Relaxed structures: Zr2P2TeSe

In Zr2P2TeSe, every Zr atom was replaced by Ti, Sn or Hf. Each began in the structure of Zr2P2TeSe, and the atoms and the lattice relaxed within its symmetry.

Zr2P2TeSe (Imm2), relaxed in BEEF-vdW (VASP):
{"group": "Imm2", "cell": {"a": 3.603, "b": 5.173, "c": 13.336}, "sites": [["P", "4d", 0, 0.2301, 0.3764], ["Se", "2b", 0, 0.5, 0.0904], ["Te", "2b", 0, 0.5, 0.6669], ["Zr", "2a", 0, 0, 0.7573], ["Zr", "2a", 0, 0, 0.994]]}

Ti2P2TeSe (Imm2), relaxed in PBEsol (our DFT code):
{"group": "Imm2", "cell": {"a": 3.384, "b": 4.925, "c": 12.344}, "sites": [["P", "4d", 0, 0.2383, 0.3765], ["Se", "2b", 0, 0.5, 0.0891], ["Te", "2b", 0, 0.5, 0.6683], ["Ti", "2a", 0, 0, 0.7587], ["Ti", "2a", 0, 0, 0.9922]]}

Ti2P2TeSe (Imm2), relaxed in HSE06 (our DFT code):
{"group": "Imm2", "cell": {"a": 3.397, "b": 4.93, "c": 12.412}, "sites": [["P", "4d", 0, 0.2358, 0.3764], ["Se", "2b", 0, 0.5, 0.0904], ["Te", "2b", 0, 0.5, 0.6672], ["Ti", "2a", 0, 0, 0.7587], ["Ti", "2a", 0, 0, 0.9922]]}

Sn2P2TeSe (Imm2), unstable to distortion according to a learned potential, relaxed in PBEsol (our DFT code):
{"group": "Imm2", "cell": {"a": 3.677, "b": 4.861, "c": 16.642}, "sites": [["P", "4d", 0, 0.2145, 0.3771], ["Se", "2b", 0, 0.5, 0.1241], ["Sn", "2a", 0, 0, 0.7722], ["Sn", "2a", 0, 0, 0.9757], ["Te", "2b", 0, 0.5, 0.6349]]}

Sn2P2TeSe (Imm2), unstable to distortion according to a learned potential, relaxed in HSE06 (our DFT code):
{"group": "Imm2", "cell": {"a": 3.675, "b": 4.852, "c": 17.28}, "sites": [["P", "4d", 0, 0.2134, 0.377], ["Se", "2b", 0, 0.5, 0.1269], ["Sn", "2a", 0, 0, 0.7747], ["Sn", "2a", 0, 0, 0.9722], ["Te", "2b", 0, 0.5, 0.6334]]}

Hf2P2TeSe (Imm2), relaxed in PBEsol (our DFT code):
{"group": "Imm2", "cell": {"a": 3.524, "b": 5.091, "c": 12.955}, "sites": [["Hf", "2a", 0, 0, 0.7568], ["Hf", "2a", 0, 0, 0.9945], ["P", "4d", 0, 0.232, 0.3764], ["Se", "2b", 0, 0.5, 0.0888], ["Te", "2b", 0, 0.5, 0.6684]]}

Hf2P2TeSe (Imm2), relaxed in BEEF-vdW (VASP):
{"group": "Imm2", "cell": {"a": 3.579, "b": 5.15, "c": 13.159}, "sites": [["Hf", "2a", 0, 0, 0.7574], ["Hf", "2a", 0, 0, 0.9938], ["P", "4d", 0, 0.2326, 0.3765], ["Se", "2b", 0, 0.5, 0.0898], ["Te", "2b", 0, 0.5, 0.6673]]}

Hf2P2TeSe (Imm2), relaxed in HSE06 (our DFT code):
{"group": "Imm2", "cell": {"a": 3.561, "b": 5.107, "c": 13.068}, "sites": [["Hf", "2a", 0, 0, 0.7565], ["Hf", "2a", 0, 0, 0.9948], ["P", "4d", 0, 0.2289, 0.3763], ["Se", "2b", 0, 0.5, 0.09], ["Te", "2b", 0, 0.5, 0.6673]]}

Ti2P2TeSe (Imm2), held on the lattice of Zr2P2TeSe, relaxed in r2SCAN (our DFT code):
{"group": "Imm2", "cell": {"a": 3.61, "b": 5.153, "c": 13.266}, "sites": [["P", "4d", 0, 0.2873, 0.3762], ["Se", "2b", 0, 0.5, 0.0925], ["Te", "2b", 0, 0.5, 0.6665], ["Ti", "2a", 0, 0, 0.755], ["Ti", "2a", 0, 0, 0.9948]]}

Ti2P2TeSe (Imm2), held on the lattice of Zr2P2TeSe, relaxed in PBEsol (our DFT code):
{"group": "Imm2", "cell": {"a": 3.543, "b": 5.115, "c": 13.104}, "sites": [["P", "4d", 0, 0.2817, 0.3759], ["Se", "2b", 0, 0.5, 0.0917], ["Te", "2b", 0, 0.5, 0.6676], ["Ti", "2a", 0, 0, 0.7559], ["Ti", "2a", 0, 0, 0.9941]]}

Ti2P2TeSe (Imm2), held on the lattice of Zr2P2TeSe, relaxed in HSE06 (our DFT code):
{"group": "Imm2", "cell": {"a": 3.569, "b": 5.125, "c": 13.191}, "sites": [["P", "4d", 0, 0.2856, 0.3759], ["Se", "2b", 0, 0.5, 0.0928], ["Te", "2b", 0, 0.5, 0.6668], ["Ti", "2a", 0, 0, 0.7552], ["Ti", "2a", 0, 0, 0.9946]]}
